Relaxed structures from a DFT study of Mo on C's site in C (Fd-3m)

They can include metastable forms and reference structures, such as a clean host or a free molecule. Learned potentials proposed many of the starting structures, and made any amorphous part.

A periodic cell (C127Mo, net moment 2 μB), relaxed in HSE06:
128
Lattice="7.1195 -7.1195 0 7.1195 0 7.1195 0 -7.1195 7.1195" pbc="T T T"
C 4.867 -3.976 1.33
C 3.142 -2.25 1.33
C 6.495 -5.598 1.519
C 1.511 -0.612 1.499
C 3.995 -4.891 2.227
C 2.227 -3.123 2.226
C 7.589 -8.497 2.265
C 5.74 -6.654 2.269
C 6.68 -7.563 3.122
C 4.867 -5.788 3.142
C 8.455 -5.788 3.12
C 3.115 -4.006 3.112
C 6.677 -3.977 3.14
C 1.333 -2.251 3.139
C 4.897 -2.223 3.111
C 3.142 -0.443 3.137
C 7.567 -10.235 4.002
C 5.785 -8.454 4.005
C 9.347 -8.458 4.011
C 4.003 -6.672 4.004
C 7.565 -6.674 4.008
C 2.227 -4.891 3.994
C 5.78 -4.892 4.013
C 4.004 -3.115 4.003
C 6.677 -9.344 4.893
C 4.897 -7.564 4.893
C 8.457 -7.566 4.896
C 3.142 -5.787 4.867
C 6.675 -5.784 4.896
C 10.236 -5.785 4.893
C 1.334 -3.979 4.866
C 4.897 -4.007 4.894
C 8.456 -4.005 4.893
C 6.677 -2.253 4.864
C 3.115 -2.224 4.894
C 4.867 -0.442 4.863
C 7.589 -11.972 5.739
C 2.267 -6.655 5.742
C 5.785 -10.232 5.783
C 9.347 -10.227 5.779
C 4.008 -8.454 5.783
C 7.564 -8.454 5.784
C 11.115 -8.458 5.779
C 5.786 -6.675 5.784
C 9.343 -6.674 5.783
C 4.013 -4.892 5.78
C 7.565 -4.896 5.783
C 5.78 -3.125 5.779
C 1.511 -5.618 6.505
C 6.495 -0.632 6.486
C 6.68 -11.116 6.674
C 4.897 -9.344 6.673
C 8.457 -9.341 6.672
C 3.125 -7.563 6.673
C 6.677 -7.564 6.673
C 10.232 -7.566 6.671
C 4.9 -5.784 6.672
C 8.456 -5.785 6.673
C 12.008 -5.788 6.676
C 3.142 -3.98 6.675
C 6.676 -4.009 6.671
C 10.236 -4.005 6.673
C 4.867 -2.254 6.675
C 8.455 -2.233 6.675
C 9.386 -11.975 7.543
C 12.86 -8.5 7.542
Mo 7.526 -13.795 7.562
C 5.741 -11.969 7.582
C 4.003 -10.233 7.565
C 7.564 -10.229 7.562
C 11.123 -10.236 7.559
C 2.267 -8.494 7.582
C 5.786 -8.454 7.561
C 9.343 -8.453 7.563
C 4.01 -6.675 7.562
C 7.564 -6.675 7.562
C 11.119 -6.675 7.562
C 5.786 -4.896 7.563
C 9.343 -4.896 7.562
C 7.565 -3.12 7.562
C 8.455 -11.117 8.449
C 12.008 -7.561 8.449
C 6.676 -9.341 8.453
C 10.235 -9.344 8.451
C 4.9 -7.565 8.453
C 8.456 -7.564 8.452
C 3.126 -5.787 8.45
C 6.676 -5.785 8.452
C 10.232 -5.784 8.453
C 4.897 -4.006 8.452
C 8.457 -4.008 8.453
C 6.68 -2.234 8.45
C 11.127 -12.015 9.341
C 5.78 -10.225 9.345
C 9.344 -10.232 9.342
C 12.905 -10.237 9.341
C 4.013 -8.457 9.345
C 7.565 -8.454 9.341
C 11.122 -8.454 9.341
C 5.786 -6.674 9.341
C 9.343 -6.675 9.341
C 7.564 -4.896 9.341
C 9.387 -13.814 9.382
C 7.549 -11.972 9.385
C 10.236 -11.125 10.231
C 8.456 -9.344 10.232
C 12.017 -9.344 10.231
C 6.676 -7.566 10.228
C 10.235 -7.564 10.232
C 4.897 -5.785 10.232
C 8.457 -5.784 10.228
C 6.677 -4.005 10.232
C 11.122 -13.797 11.12
C 9.344 -12.015 11.124
C 12.905 -12.015 11.12
C 7.562 -10.235 11.122
C 11.124 -10.234 11.122
C 5.78 -8.458 11.112
C 9.344 -8.454 11.12
C 7.565 -6.675 11.116
C 12.017 -11.125 12.013
C 10.235 -9.344 12.013
C 8.455 -7.562 12.004
C 6.68 -5.787 12.003
C 12.86 -13.815 12.856
C 11.122 -12.015 12.903
C 9.344 -10.237 12.903
C 7.548 -8.497 12.859

A periodic cell (C127Mo, charge -1, net moment 1 μB), relaxed in HSE06:
128
Lattice="7.1195 -7.1195 0 7.1195 0 7.1195 0 -7.1195 7.1195" pbc="T T T"
C 4.87 -3.972 1.325
C 3.145 -2.253 1.325
C 6.501 -5.602 1.501
C 1.513 -0.625 1.507
C 3.999 -4.891 2.221
C 2.23 -3.126 2.223
C 7.594 -8.505 2.263
C 5.751 -6.654 2.252
C 6.684 -7.562 3.11
C 4.875 -5.791 3.131
C 8.452 -5.787 3.11
C 3.117 -4.007 3.108
C 6.682 -3.974 3.134
C 1.333 -2.254 3.135
C 4.9 -2.22 3.108
C 3.142 -0.438 3.133
C 7.57 -10.233 3.999
C 5.787 -8.451 3.998
C 9.349 -8.457 4.006
C 4.006 -6.67 3.997
C 7.566 -6.674 3.998
C 2.23 -4.89 3.991
C 5.783 -4.891 4.005
C 4.007 -3.114 3.998
C 6.678 -9.341 4.888
C 4.898 -7.563 4.888
C 8.458 -7.563 4.89
C 3.143 -5.789 4.865
C 6.678 -5.784 4.889
C 10.237 -5.784 4.889
C 1.333 -3.973 4.862
C 4.899 -4.007 4.889
C 8.457 -4.005 4.888
C 6.681 -2.253 4.863
C 3.117 -2.221 4.889
C 4.875 -0.437 4.866
C 7.594 -11.961 5.734
C 2.262 -6.65 5.742
C 5.787 -10.229 5.78
C 9.35 -10.221 5.774
C 4.006 -8.451 5.78
C 7.566 -8.451 5.778
C 11.118 -8.457 5.776
C 5.787 -6.674 5.778
C 9.346 -6.673 5.779
C 4.015 -4.891 5.775
C 7.566 -4.896 5.778
C 5.782 -3.126 5.775
C 1.513 -5.602 6.49
C 6.501 -0.626 6.496
C 6.681 -11.111 6.671
C 4.897 -9.341 6.669
C 8.458 -9.338 6.668
C 3.12 -7.561 6.674
C 6.677 -7.563 6.668
C 10.236 -7.563 6.668
C 4.899 -5.784 6.668
C 8.458 -5.785 6.668
C 12.015 -5.785 6.675
C 3.145 -3.975 6.672
C 6.677 -4.009 6.668
C 10.238 -4.005 6.669
C 4.87 -2.256 6.673
C 8.456 -2.234 6.673
C 9.388 -11.965 7.531
C 12.862 -8.503 7.534
Mo 7.566 -13.793 7.558
C 5.742 -11.964 7.582
C 4.005 -10.233 7.563
C 7.566 -10.226 7.558
C 11.125 -10.234 7.554
C 2.268 -8.502 7.585
C 5.786 -8.451 7.558
C 9.345 -8.451 7.559
C 4.006 -6.673 7.558
C 7.566 -6.674 7.558
C 11.125 -6.673 7.558
C 5.786 -4.897 7.558
C 9.346 -4.896 7.558
C 7.566 -3.121 7.558
C 8.456 -11.113 8.444
C 6.677 -9.338 8.449
C 10.237 -9.342 8.448
C 4.899 -7.563 8.449
C 8.457 -7.563 8.449
C 12.014 -7.562 8.441
C 3.12 -5.786 8.442
C 6.677 -5.785 8.449
C 10.236 -5.784 8.449
C 4.897 -4.006 8.448
C 8.458 -4.009 8.449
C 6.681 -2.236 8.446
C 11.126 -12.015 9.336
C 5.782 -10.221 9.342
C 9.344 -10.23 9.336
C 12.906 -10.238 9.337
C 4.014 -8.456 9.342
C 7.566 -8.451 9.339
C 11.125 -8.452 9.336
C 5.786 -6.674 9.338
C 9.345 -6.673 9.338
C 7.566 -4.896 9.338
C 9.381 -13.816 9.374
C 7.544 -11.968 9.376
C 10.236 -11.124 10.226
C 8.457 -9.342 10.229
C 12.018 -9.343 10.226
C 6.677 -7.563 10.228
C 10.237 -7.564 10.228
C 4.898 -5.783 10.229
C 8.458 -5.784 10.227
C 6.678 -4.006 10.229
C 11.126 -13.797 11.119
C 9.343 -12.015 11.118
C 12.907 -12.015 11.118
C 7.561 -10.233 11.118
C 11.125 -10.233 11.118
C 5.784 -8.456 11.112
C 9.343 -8.452 11.118
C 7.566 -6.673 11.119
C 12.018 -11.124 12.01
C 10.235 -9.342 12.01
C 8.452 -7.56 12.007
C 6.685 -5.785 12.007
C 12.87 -13.812 12.865
C 11.125 -12.015 12.9
C 9.344 -10.237 12.9
C 7.544 -8.498 12.86

A periodic cell (C127Mo, charge -2), relaxed in HSE06:
128
Lattice="7.1195 -7.1195 0 7.1195 0 7.1195 0 -7.1195 7.1195" pbc="T T T"
C 4.867 -3.975 1.329
C 3.14 -2.248 1.33
C 6.498 -5.615 1.505
C 1.51 -0.624 1.522
C 3.993 -4.888 2.23
C 2.224 -3.119 2.231
C 7.588 -8.495 2.273
C 5.739 -6.647 2.265
C 6.676 -7.557 3.118
C 4.867 -5.789 3.144
C 8.447 -5.787 3.118
C 3.111 -4.003 3.114
C 6.68 -3.976 3.142
C 1.324 -2.249 3.145
C 4.895 -2.22 3.115
C 3.14 -0.434 3.145
C 7.565 -10.23 4.007
C 9.344 -8.455 4.016
C 5.781 -8.448 4.008
C 4.001 -6.665 4.006
C 7.559 -6.671 4.006
C 2.224 -4.887 3.998
C 5.777 -4.888 4.014
C 4.002 -3.111 4.007
C 6.67 -9.341 4.897
C 4.891 -7.561 4.898
C 8.452 -7.561 4.898
C 3.14 -5.788 4.869
C 6.672 -5.781 4.898
C 10.231 -5.781 4.897
C 1.324 -3.974 4.869
C 4.895 -4.003 4.899
C 8.451 -4.001 4.897
C 3.111 -2.219 4.899
C 6.68 -2.247 4.871
C 4.867 -0.433 4.87
C 7.588 -11.966 5.741
C 2.261 -6.643 5.742
C 5.781 -10.23 5.79
C 9.344 -10.222 5.782
C 7.56 -8.45 5.788
C 11.113 -8.454 5.783
C 3.999 -8.448 5.789
C 5.78 -6.67 5.788
C 9.339 -6.671 5.787
C 4.009 -4.887 5.783
C 7.559 -4.891 5.788
C 5.777 -3.118 5.784
C 1.51 -5.598 6.492
C 6.498 -0.607 6.509
C 6.677 -11.121 6.681
C 4.891 -9.34 6.677
C 8.452 -9.34 6.677
C 3.11 -7.555 6.682
C 6.671 -7.561 6.677
C 10.231 -7.561 6.676
C 4.892 -5.781 6.677
C 8.452 -5.781 6.676
C 12.009 -5.786 6.681
C 3.14 -3.974 6.684
C 6.671 -4.001 6.677
C 10.23 -4.001 6.677
C 4.867 -2.247 6.685
C 8.446 -2.221 6.683
C 9.379 -11.968 7.538
C 12.859 -8.487 7.543
Mo 7.585 -13.79 7.567
C 5.74 -11.975 7.591
C 4.001 -10.232 7.573
C 7.559 -10.232 7.567
C 11.12 -10.23 7.561
C 2.259 -8.493 7.595
C 5.78 -8.45 7.567
C 9.339 -8.45 7.566
C 3.997 -6.671 7.567
C 7.559 -6.67 7.567
C 11.12 -6.671 7.567
C 5.78 -4.891 7.566
C 9.338 -4.892 7.567
C 7.559 -3.109 7.567
C 8.446 -11.121 8.45
C 6.672 -9.34 8.457
C 10.231 -9.341 8.456
C 4.892 -7.561 8.457
C 8.451 -7.561 8.456
C 12.009 -7.556 8.452
C 3.11 -5.787 8.451
C 6.671 -5.78 8.457
C 10.23 -5.781 8.457
C 4.891 -4.001 8.457
C 8.451 -4.002 8.457
C 6.677 -2.22 8.453
C 11.119 -12.013 9.344
C 5.777 -10.224 9.349
C 9.336 -10.23 9.344
C 12.901 -10.231 9.344
C 7.559 -8.45 9.346
C 11.117 -8.448 9.344
C 5.78 -6.671 9.346
C 9.338 -6.671 9.346
C 7.559 -4.891 9.346
C 9.38 -13.819 9.391
C 7.536 -11.976 9.382
C 4.009 -8.455 9.351
C 10.228 -11.122 10.235
C 8.451 -9.341 10.237
C 12.012 -9.339 10.235
C 6.671 -7.561 10.236
C 10.23 -7.561 10.236
C 4.891 -5.78 10.236
C 8.452 -5.78 10.235
C 6.671 -4.001 10.236
C 11.12 -13.796 11.128
C 9.336 -12.013 11.127
C 12.901 -12.013 11.125
C 7.554 -10.231 11.126
C 11.118 -10.23 11.127
C 5.777 -8.454 11.119
C 9.336 -8.448 11.126
C 7.559 -6.671 11.127
C 12.012 -11.122 12.018
C 10.228 -9.339 12.018
C 8.447 -7.555 12.016
C 6.677 -5.785 12.016
C 12.858 -13.815 12.868
C 11.117 -12.013 12.909
C 9.335 -10.231 12.909
C 7.535 -8.486 12.87

A periodic cell (C127Mo, charge +2), relaxed in DD-RSH-CAM:
128
Lattice="7.1195 -7.1195 0 7.1195 0 7.1195 0 -7.1195 7.1195" pbc="T T T"
C 3.113 -2.221 1.33
C 1.359 -0.456 1.341
C 4.87 -3.979 1.361
C 6.536 -5.644 1.625
C 7.55 -8.451 2.218
C 3.991 -4.895 2.236
C 2.22 -3.11 2.218
C 5.734 -6.679 2.301
C 6.674 -7.57 3.134
C 8.463 -5.783 3.133
C 3.113 -3.997 3.111
C 1.334 -2.22 3.108
C 4.889 -2.222 3.11
C 3.113 -0.443 3.108
C 4.864 -5.787 3.153
C 6.675 -3.975 3.152
C 7.565 -10.229 3.997
C 5.786 -8.462 4.013
C 9.34 -8.45 3.998
C 4.009 -6.681 4.008
C 7.566 -6.677 4.014
C 2.238 -4.896 3.992
C 5.782 -4.894 4.021
C 4.004 -3.115 4.002
C 6.682 -9.346 4.897
C 4.904 -7.57 4.899
C 8.457 -7.566 4.896
C 3.156 -5.787 4.864
C 6.679 -5.788 4.903
C 10.237 -5.791 4.897
C 1.365 -3.985 4.872
C 4.9 -4.008 4.896
C 8.462 -4.013 4.9
C 6.675 -2.265 4.862
C 3.113 -2.223 4.885
C 4.87 -0.474 4.867
C 7.583 -11.973 5.741
C 2.304 -6.68 5.736
C 5.783 -10.23 5.782
C 9.357 -10.224 5.783
C 4.016 -8.463 5.785
C 7.568 -8.455 5.787
C 11.111 -8.468 5.782
C 5.791 -6.679 5.788
C 9.344 -6.678 5.787
C 4.024 -4.894 5.781
C 7.568 -4.901 5.788
C 5.782 -3.134 5.782
C 6.536 -0.739 6.532
C 1.628 -5.663 6.552
C 6.684 -11.094 6.68
C 4.901 -9.346 6.678
C 8.462 -9.341 6.674
C 3.141 -7.572 6.669
C 6.681 -7.567 6.677
C 10.23 -7.572 6.674
C 4.908 -5.788 6.675
C 8.458 -5.79 6.677
C 11.983 -5.794 6.681
C 3.156 -3.976 6.673
C 6.679 -4.015 6.675
C 10.237 -4.01 6.678
C 4.864 -2.266 6.674
C 8.464 -2.246 6.67
Mo 7.241 -13.486 7.253
C 2.225 -8.451 7.55
C 5.74 -11.97 7.585
C 9.423 -11.968 7.569
C 3.998 -10.228 7.565
C 7.573 -10.224 7.571
C 11.128 -10.24 7.568
C 5.789 -8.455 7.566
C 9.345 -8.457 7.567
C 12.854 -8.532 7.568
C 4.019 -6.677 7.564
C 7.568 -6.679 7.566
C 11.111 -6.684 7.571
C 5.791 -4.901 7.567
C 9.344 -4.899 7.566
C 7.567 -3.127 7.564
C 8.462 -11.115 8.456
C 6.678 -9.341 8.458
C 10.238 -9.348 8.455
C 4.902 -7.566 8.453
C 8.458 -7.567 8.455
C 12.004 -7.569 8.457
C 3.141 -5.782 8.46
C 6.681 -5.789 8.455
C 10.23 -5.786 8.459
C 4.904 -4.012 8.458
C 8.457 -4.009 8.454
C 6.674 -2.247 8.458
C 9.344 -13.782 9.338
C 9.351 -10.234 9.35
C 12.906 -10.245 9.35
C 4.001 -8.45 9.338
C 7.569 -8.457 9.344
C 11.123 -8.462 9.35
C 5.789 -6.678 9.342
C 9.346 -6.68 9.344
C 7.568 -4.899 9.342
C 7.574 -11.966 9.417
C 11.136 -12.017 9.35
C 5.783 -10.222 9.355
C 10.242 -11.129 10.238
C 12.02 -9.35 10.238
C 8.46 -9.347 10.235
C 6.678 -7.571 10.228
C 10.238 -7.568 10.235
C 4.902 -5.791 10.234
C 8.462 -5.786 10.228
C 6.682 -4.01 10.233
C 11.118 -13.797 11.116
C 9.352 -12.017 11.132
C 12.902 -12.014 11.118
C 7.572 -10.24 11.127
C 11.127 -10.238 11.126
C 5.784 -8.467 11.109
C 9.351 -8.462 11.121
C 7.573 -6.683 11.111
C 12.019 -11.128 12.016
C 10.242 -9.351 12.017
C 8.462 -7.568 12.002
C 6.684 -5.793 11.981
C 12.859 -13.817 12.857
C 11.119 -12.014 12.901
C 9.352 -10.245 12.904
C 7.574 -8.53 12.853

A periodic cell (C127Mo, charge +1, net moment 1 μB), relaxed in DD-RSH-CAM:
128
Lattice="7.1195 -7.1195 0 7.1195 0 7.1195 0 -7.1195 7.1195" pbc="T T T"
C 4.856 -3.971 1.337
C 3.146 -2.245 1.328
C 1.555 -0.548 1.433
C 6.47 -5.581 1.535
C 7.567 -8.455 2.223
C 3.983 -4.888 2.23
C 2.226 -3.116 2.22
C 5.721 -6.649 2.276
C 6.674 -7.549 3.117
C 4.856 -5.781 3.146
C 8.46 -5.787 3.12
C 3.107 -4.002 3.116
C 6.674 -3.978 3.14
C 1.342 -2.229 3.117
C 4.896 -2.224 3.111
C 3.145 -0.441 3.132
C 7.563 -10.235 4.002
C 5.787 -8.454 4
C 9.346 -8.452 4.003
C 4.002 -6.674 4.006
C 7.566 -6.671 4.005
C 2.227 -4.898 4.002
C 5.778 -4.891 4.014
C 4.002 -3.115 4.002
C 6.679 -9.344 4.893
C 4.905 -7.564 4.89
C 8.455 -7.565 4.892
C 3.145 -5.79 4.872
C 6.678 -5.782 4.895
C 10.233 -5.786 4.892
C 1.342 -4.001 4.888
C 4.896 -4.006 4.894
C 8.457 -4.005 4.893
C 6.673 -2.252 4.865
C 3.107 -2.228 4.889
C 4.856 -0.449 4.859
C 2.289 -6.673 5.747
C 7.567 -12.014 5.782
C 5.788 -10.236 5.783
C 9.346 -10.234 5.785
C 4.023 -8.46 5.777
C 7.566 -8.455 5.782
C 11.102 -8.462 5.775
C 5.792 -6.675 5.782
C 9.339 -6.674 5.781
C 4.018 -4.894 5.781
C 7.565 -4.895 5.782
C 5.778 -3.126 5.778
C 6.47 -0.649 6.47
C 1.555 -5.682 6.572
C 6.674 -11.12 6.688
C 4.905 -9.347 6.672
C 8.455 -9.345 6.672
C 3.154 -7.572 6.665
C 6.681 -7.565 6.672
C 10.223 -7.567 6.67
C 4.909 -5.784 6.672
C 8.454 -5.784 6.672
C 11.991 -5.789 6.676
C 3.146 -3.985 6.677
C 6.678 -4.007 6.67
C 10.233 -4.005 6.673
C 4.856 -2.259 6.668
C 8.461 -2.233 6.674
C 12.84 -8.508 7.538
Mo 7.441 -13.794 7.562
C 5.721 -11.962 7.587
C 9.408 -11.979 7.562
C 4.002 -10.231 7.563
C 7.566 -10.232 7.566
C 11.122 -10.238 7.562
C 2.289 -8.49 7.562
C 5.792 -8.455 7.562
C 9.339 -8.456 7.563
C 4.027 -6.675 7.562
C 7.566 -6.675 7.562
C 11.104 -6.675 7.562
C 5.792 -4.895 7.562
C 9.339 -4.894 7.561
C 7.566 -3.118 7.558
C 11.99 -7.561 8.448
C 6.673 -2.23 8.437
C 8.461 -11.117 8.451
C 6.678 -9.343 8.454
C 10.233 -9.345 8.451
C 4.909 -7.565 8.453
C 8.454 -7.565 8.453
C 3.154 -5.778 8.459
C 6.681 -5.784 8.453
C 10.224 -5.782 8.455
C 4.905 -4.003 8.452
C 8.455 -4.005 8.452
C 11.142 -12.009 9.347
C 5.778 -10.223 9.346
C 9.347 -10.233 9.344
C 12.907 -10.233 9.342
C 4.018 -8.456 9.343
C 7.565 -8.455 9.342
C 11.117 -8.456 9.343
C 5.792 -6.675 9.342
C 9.339 -6.676 9.343
C 7.566 -4.895 9.342
C 9.408 -13.796 9.377
C 7.557 -11.974 9.383
C 10.241 -11.124 10.232
C 8.457 -9.344 10.232
C 12.018 -9.343 10.23
C 6.678 -7.567 10.23
C 10.233 -7.564 10.232
C 4.905 -5.785 10.234
C 8.455 -5.785 10.232
C 6.679 -4.005 10.232
C 11.122 -13.795 11.118
C 9.347 -12.012 11.123
C 12.907 -12.015 11.124
C 7.564 -10.235 11.122
C 11.127 -10.235 11.122
C 5.778 -8.459 11.111
C 9.347 -8.457 11.12
C 7.566 -6.679 11.12
C 12.018 -11.126 12.014
C 10.241 -9.345 12.012
C 8.46 -7.563 12.004
C 6.674 -5.801 12.007
C 12.84 -13.82 12.848
C 11.117 -12.013 12.9
C 9.347 -10.237 12.9
C 7.557 -8.495 12.861

A periodic cell (C127Mo, net moment 2 μB), relaxed in DD-RSH-CAM:
128
Lattice="7.1195 -7.1195 0 7.1195 0 7.1195 0 -7.1195 7.1195" pbc="T T T"
C 4.868 -3.976 1.33
C 3.142 -2.25 1.33
C 6.493 -5.596 1.521
C 1.513 -0.614 1.5
C 3.994 -4.891 2.226
C 2.227 -3.124 2.226
C 7.59 -8.497 2.265
C 5.74 -6.654 2.269
C 6.68 -7.562 3.123
C 4.868 -5.788 3.142
C 8.455 -5.788 3.121
C 3.114 -4.006 3.111
C 6.677 -3.977 3.141
C 1.333 -2.251 3.138
C 4.897 -2.223 3.111
C 3.142 -0.442 3.137
C 7.568 -10.234 4.002
C 5.785 -8.454 4.005
C 9.347 -8.458 4.011
C 4.003 -6.671 4.003
C 7.565 -6.675 4.009
C 2.227 -4.892 3.994
C 5.78 -4.892 4.013
C 4.004 -3.115 4.002
C 6.677 -9.344 4.893
C 4.897 -7.564 4.893
C 8.457 -7.565 4.896
C 3.142 -5.788 4.868
C 6.676 -5.784 4.897
C 10.235 -5.786 4.893
C 1.333 -3.98 4.867
C 4.897 -4.007 4.894
C 8.455 -4.006 4.893
C 6.677 -2.253 4.864
C 3.114 -2.224 4.893
C 4.868 -0.442 4.863
C 7.59 -11.972 5.739
C 2.268 -6.654 5.742
C 5.785 -10.232 5.783
C 9.347 -10.226 5.779
C 4.007 -8.454 5.783
C 7.564 -8.453 5.784
C 11.114 -8.458 5.779
C 5.786 -6.675 5.784
C 9.343 -6.675 5.784
C 4.013 -4.892 5.779
C 7.565 -4.896 5.784
C 5.78 -3.126 5.779
C 1.513 -5.616 6.505
C 6.493 -0.634 6.484
C 6.68 -11.115 6.674
C 4.897 -9.344 6.673
C 8.457 -9.341 6.672
C 3.127 -7.563 6.674
C 6.677 -7.564 6.673
C 10.232 -7.565 6.672
C 4.9 -5.785 6.672
C 8.456 -5.785 6.673
C 12.007 -5.788 6.675
C 3.142 -3.98 6.675
C 6.676 -4.009 6.672
C 10.235 -4.006 6.673
C 4.868 -2.254 6.675
C 8.455 -2.234 6.675
C 9.387 -11.974 7.542
C 12.86 -8.5 7.542
Mo 7.529 -13.794 7.562
C 5.74 -11.969 7.582
C 4.003 -10.234 7.566
C 7.565 -10.229 7.562
C 11.123 -10.235 7.559
C 2.267 -8.495 7.582
C 5.786 -8.453 7.562
C 9.343 -8.453 7.562
C 4.011 -6.675 7.562
C 7.564 -6.675 7.562
C 11.118 -6.675 7.562
C 5.786 -4.896 7.562
C 9.343 -4.896 7.562
C 7.565 -3.121 7.562
C 8.455 -11.116 8.449
C 12.007 -7.561 8.449
C 6.676 -9.341 8.453
C 10.235 -9.344 8.451
C 4.9 -7.565 8.452
C 8.456 -7.564 8.452
C 3.127 -5.787 8.45
C 6.677 -5.785 8.452
C 10.232 -5.784 8.453
C 4.897 -4.006 8.451
C 8.457 -4.009 8.453
C 6.68 -2.235 8.45
C 11.127 -12.015 9.341
C 5.78 -10.224 9.345
C 9.344 -10.232 9.342
C 12.904 -10.237 9.342
C 4.013 -8.457 9.345
C 7.565 -8.453 9.341
C 11.122 -8.454 9.342
C 5.786 -6.675 9.34
C 9.343 -6.675 9.341
C 7.564 -4.896 9.341
C 9.387 -13.815 9.382
C 7.548 -11.971 9.385
C 10.236 -11.125 10.231
C 8.455 -9.344 10.231
C 12.017 -9.344 10.231
C 6.676 -7.565 10.228
C 10.235 -7.564 10.231
C 4.897 -5.786 10.231
C 8.457 -5.784 10.228
C 6.677 -4.006 10.231
C 11.123 -13.798 11.121
C 9.344 -12.015 11.124
C 12.904 -12.015 11.119
C 7.561 -10.234 11.122
C 11.124 -10.235 11.122
C 5.78 -8.458 11.111
C 9.344 -8.454 11.12
C 7.565 -6.675 11.116
C 12.017 -11.125 12.013
C 10.236 -9.344 12.013
C 8.455 -7.561 12.003
C 6.68 -5.787 12.002
C 12.859 -13.815 12.855
C 11.122 -12.015 12.902
C 9.344 -10.237 12.902
C 7.548 -8.498 12.858

A periodic cell (C127Mo, charge -1, net moment 1 μB), relaxed in DD-RSH-CAM:
128
Lattice="7.1195 -7.1195 0 7.1195 0 7.1195 0 -7.1195 7.1195" pbc="T T T"
C 4.87 -3.972 1.324
C 3.145 -2.253 1.325
C 6.502 -5.602 1.5
C 1.511 -0.623 1.505
C 3.998 -4.891 2.221
C 2.23 -3.126 2.223
C 7.595 -8.504 2.262
C 5.75 -6.654 2.251
C 6.685 -7.562 3.11
C 4.875 -5.791 3.131
C 8.452 -5.787 3.109
C 3.117 -4.007 3.108
C 6.682 -3.975 3.134
C 1.332 -2.254 3.135
C 4.9 -2.22 3.108
C 3.143 -0.438 3.132
C 7.571 -10.233 3.999
C 5.788 -8.451 3.998
C 9.348 -8.457 4.006
C 4.006 -6.67 3.997
C 7.566 -6.674 3.997
C 2.229 -4.89 3.991
C 5.783 -4.892 4.005
C 4.007 -3.114 3.998
C 6.678 -9.341 4.888
C 4.898 -7.563 4.888
C 8.458 -7.563 4.89
C 3.143 -5.79 4.865
C 6.678 -5.784 4.889
C 10.237 -5.784 4.889
C 1.333 -3.974 4.862
C 4.9 -4.007 4.889
C 8.457 -4.005 4.888
C 6.682 -2.253 4.864
C 3.117 -2.221 4.889
C 4.875 -0.437 4.867
C 7.595 -11.962 5.735
C 2.262 -6.65 5.743
C 5.787 -10.229 5.78
C 9.349 -10.221 5.774
C 4.006 -8.451 5.78
C 7.566 -8.451 5.778
C 11.118 -8.457 5.776
C 5.787 -6.673 5.778
C 9.345 -6.673 5.779
C 4.015 -4.891 5.775
C 7.566 -4.896 5.778
C 5.782 -3.126 5.775
C 1.512 -5.604 6.492
C 6.502 -0.625 6.497
C 6.681 -11.111 6.671
C 4.897 -9.341 6.669
C 8.458 -9.338 6.668
C 3.121 -7.561 6.675
C 6.677 -7.563 6.668
C 10.236 -7.563 6.668
C 4.9 -5.785 6.668
C 8.458 -5.785 6.668
C 12.014 -5.785 6.676
C 3.145 -3.975 6.672
C 6.677 -4.01 6.668
C 10.238 -4.005 6.669
C 4.87 -2.256 6.673
C 8.456 -2.234 6.673
C 9.388 -11.965 7.531
C 12.861 -8.503 7.534
Mo 7.564 -13.793 7.558
C 5.742 -11.964 7.583
C 4.005 -10.233 7.564
C 7.566 -10.226 7.558
C 11.125 -10.234 7.553
C 2.268 -8.501 7.586
C 5.786 -8.451 7.558
C 9.345 -8.451 7.559
C 4.007 -6.674 7.558
C 7.566 -6.674 7.558
C 11.124 -6.674 7.558
C 5.786 -4.897 7.558
C 9.345 -4.896 7.558
C 7.566 -3.122 7.558
C 8.456 -11.113 8.443
C 6.677 -9.338 8.449
C 10.237 -9.342 8.447
C 4.9 -7.563 8.449
C 8.457 -7.563 8.449
C 12.014 -7.562 8.441
C 3.121 -5.786 8.442
C 6.678 -5.785 8.449
C 10.236 -5.784 8.449
C 4.897 -4.006 8.448
C 8.458 -4.009 8.449
C 6.681 -2.236 8.446
C 11.126 -12.015 9.336
C 5.782 -10.221 9.342
C 9.344 -10.23 9.336
C 12.906 -10.237 9.337
C 4.014 -8.456 9.342
C 7.566 -8.451 9.339
C 11.124 -8.452 9.336
C 5.786 -6.674 9.338
C 9.345 -6.673 9.338
C 7.566 -4.896 9.338
C 9.381 -13.817 9.374
C 7.544 -11.969 9.375
C 10.236 -11.124 10.226
C 8.457 -9.342 10.229
C 12.019 -9.342 10.226
C 6.678 -7.563 10.228
C 10.237 -7.564 10.228
C 4.898 -5.784 10.229
C 8.458 -5.784 10.227
C 6.678 -4.006 10.229
C 11.126 -13.797 11.119
C 9.343 -12.015 11.118
C 12.907 -12.015 11.119
C 7.561 -10.233 11.118
C 11.125 -10.233 11.118
C 5.784 -8.456 11.112
C 9.343 -8.452 11.118
C 7.566 -6.673 11.119
C 12.018 -11.124 12.01
C 10.236 -9.342 12.01
C 8.452 -7.56 12.008
C 6.685 -5.785 12.007
C 12.87 -13.813 12.865
C 11.125 -12.015 12.9
C 9.344 -10.236 12.9
C 7.544 -8.498 12.861
